Relaxed structures: LaScO3

Films of LaScO3 with (100) faces were cut to different thicknesses. Each has the bulk's composition, and bare surfaces. The in-plane lattice was held at the bulk's, and all atoms relaxed.

The (100) surface of LaScO3 (Pnma), 8.7 Å film, relaxed in PBEsol (VASP):
30
Lattice="8.0467 0 0 0 5.6423 0 0 0 21.1226" pbc="T T F"
O 0.128 1.948 6.817
O 3.895 1.948 6.817
O 2.012 5.115 7.401
La 6.035 2.714 7.516
Sc 0.111 0.166 7.72
Sc 3.912 0.166 7.72
O 6.035 0.381 7.783
La 2.012 2.854 7.885
O 4.412 4.009 8.827
O 7.658 4.009 8.827
O 0.424 1.118 9.439
O 3.599 1.118 9.439
La 6.035 5.535 10.208
O 2.012 3.379 10.485
O 6.035 2.263 10.638
Sc 0 2.821 10.561
Sc 4.023 2.821 10.561
La 2.012 0.108 10.915
O 4.447 4.524 11.683
O 7.623 4.524 11.683
O 0.389 1.634 12.295
O 3.635 1.634 12.295
La 6.035 2.789 13.237
O 2.012 5.261 13.34
Sc 4.134 5.477 13.403
Sc 7.936 5.477 13.403
La 2.012 2.928 13.607
O 6.035 0.528 13.722
O 4.152 3.694 14.306
O 7.918 3.694 14.306
